Relaxed structures: InGa3TeSe3

In strained InGa3TeSe3, one Te atom in 4 was replaced by P or Br. All runs used one cell of 32 atoms, in which the atoms and the lattice normal to the strained plane relaxed.

InGa3TeSe3 (P3m1), under -0.75% of biaxial strain in the (0001) plane (on the ordered crystal's own axes), relaxed in PBE+D3(BJ):
{"group": "P3m1", "cell": {"a": 3.883, "c": 16.509}, "sites": [["Ga", "1b", "1/3", "2/3", 0.6623], ["Ga", "1c", "2/3", "1/3", 0.1843], ["Ga", "1c", "2/3", "1/3", 0.3319], ["In", "1b", "1/3", "2/3", 0.8211], ["Se", "1b", "1/3", "2/3", 0.4003], ["Se", "1c", "2/3", "1/3", 0.5939], ["Se", "1c", "2/3", "1/3", 0.9043], ["Te", "1b", "1/3", "2/3", 0.1018]]}

InGa3TeSe3 (P3m1), under -0.75% of biaxial strain in the (0001) plane (on the ordered crystal's own axes), relaxed in r2SCAN+D3(BJ)-ATM:
{"group": "P3m1", "cell": {"a": 3.883, "c": 16.762}, "sites": [["Ga", "1b", "1/3", "2/3", 0.663], ["Ga", "1c", "2/3", "1/3", 0.1865], ["Ga", "1c", "2/3", "1/3", 0.3312], ["In", "1b", "1/3", "2/3", 0.819], ["Se", "1b", "1/3", "2/3", 0.397], ["Se", "1c", "2/3", "1/3", 0.5973], ["Se", "1c", "2/3", "1/3", 0.8991], ["Te", "1b", "1/3", "2/3", 0.1069]]}

P substituting for Te in InGa3TeSe3 (P3m1), under -0.75% of biaxial strain in the (0001) plane (on the ordered crystal's own axes), 1 in 4, spin-polarized, relaxed in PBE+D3(BJ):
{"group": "P3m1", "cell": {"a": 7.767, "c": 16.132}, "sites": [["Ga", "1a", 0, 0, 0.6622], ["Ga", "1c", "2/3", "1/3", 0.1806], ["Ga", "1c", "2/3", "1/3", 0.3316], ["Ga", "3d", 0.0006, 0.5003, 0.6625], ["Ga", "3d", 0.153, 0.306, 0.1768], ["Ga", "3d", 0.1657, 0.3314, 0.3288], ["In", "1a", 0, 0, 0.8247], ["In", "3d", 0.0013, 0.5006, 0.8252], ["P", "1a", 0, 0, 0.1106], ["Se", "1a", 0, 0, 0.4012], ["Se", "1c", "2/3", "1/3", 0.5929], ["Se", "1c", "2/3", "1/3", 0.9088], ["Se", "3d", 0.0015, 0.5007, 0.3992], ["Se", "3d", 0.166, 0.332, 0.91], ["Se", "3d", 0.1667, 0.3333, 0.5925], ["Te", "3d", 0.0023, 0.5012, 0.1009]]}

P substituting for Te in InGa3TeSe3 (P3m1), under -0.75% of biaxial strain in the (0001) plane (on the ordered crystal's own axes), 1 in 4, spin-polarized, relaxed in r2SCAN+D3(BJ)-ATM:
{"group": "P3m1", "cell": {"a": 7.767, "c": 16.368}, "sites": [["Ga", "1a", 0, 0, 0.6627], ["Ga", "1c", "2/3", "1/3", 0.1824], ["Ga", "1c", "2/3", "1/3", 0.3306], ["Ga", "3d", 0.0004, 0.5002, 0.6629], ["Ga", "3d", 0.1545, 0.3089, 0.1793], ["Ga", "3d", 0.1658, 0.3316, 0.3287], ["In", "1a", 0, 0, 0.8224], ["In", "3d", 0.0009, 0.5004, 0.8228], ["P", "1a", 0, 0, 0.1184], ["Se", "1a", 0, 0, 0.398], ["Se", "1c", "2/3", "1/3", 0.5959], ["Se", "1c", "2/3", "1/3", 0.9037], ["Se", "3d", 0.001, 0.5005, 0.3962], ["Se", "3d", 0.1661, 0.3323, 0.9046], ["Se", "3d", 0.1667, 0.3334, 0.5956], ["Te", "3d", 0.0019, 0.5009, 0.1052]]}

Br substituting for Te in InGa3TeSe3 (P3m1), under -0.75% of biaxial strain in the (0001) plane (on the ordered crystal's own axes), 1 in 4, relaxed in PBE+D3(BJ):
{"group": "P3m1", "cell": {"a": 7.767, "c": 16.412}, "sites": [["Br", "1a", 0, 0, 0.1203], ["Ga", "1a", 0, 0, 0.6603], ["Ga", "1c", "2/3", "1/3", 0.1836], ["Ga", "1c", "2/3", "1/3", 0.3332], ["Ga", "3d", 0.0009, 0.5005, 0.6607], ["Ga", "3d", 0.1685, 0.337, 0.3348], ["Ga", "3d", 0.1811, 0.3621, 0.1851], ["In", "1a", 0, 0, 0.8205], ["In", "3d", 0.0015, 0.5008, 0.821], ["Se", "1a", 0, 0, 0.3987], ["Se", "1c", "2/3", "1/3", 0.5925], ["Se", "1c", "2/3", "1/3", 0.9044], ["Se", "3d", 0.1661, 0.3322, 0.9056], ["Se", "3d", 0.1667, 0.3335, 0.5917], ["Se", "3d", 0.5005, 0.0009, 0.4027], ["Te", "3d", 0.5026, 0.0053, 0.094]]}

Br substituting for Te in InGa3TeSe3 (P3m1), under -0.75% of biaxial strain in the (0001) plane (on the ordered crystal's own axes), 1 in 4, relaxed in r2SCAN+D3(BJ)-ATM:
{"group": "P3m1", "cell": {"a": 7.767, "c": 16.639}, "sites": [["Br", "1a", 0, 0, 0.1236], ["Ga", "1a", 0, 0, 0.6611], ["Ga", "1c", "2/3", "1/3", 0.1853], ["Ga", "1c", "2/3", "1/3", 0.3322], ["Ga", "3d", 0.0007, 0.5004, 0.6616], ["Ga", "3d", 0.1684, 0.3367, 0.334], ["Ga", "3d", 0.1802, 0.3604, 0.1871], ["In", "1a", 0, 0, 0.8187], ["In", "3d", 0.0009, 0.5005, 0.8192], ["Se", "1a", 0, 0, 0.3952], ["Se", "1c", "2/3", "1/3", 0.5959], ["Se", "1c", "2/3", "1/3", 0.8999], ["Se", "3d", 0.1662, 0.3325, 0.9007], ["Se", "3d", 0.1668, 0.3336, 0.5953], ["Se", "3d", 0.5004, 0.0009, 0.399], ["Te", "3d", 0.5022, 0.0044, 0.099]]}
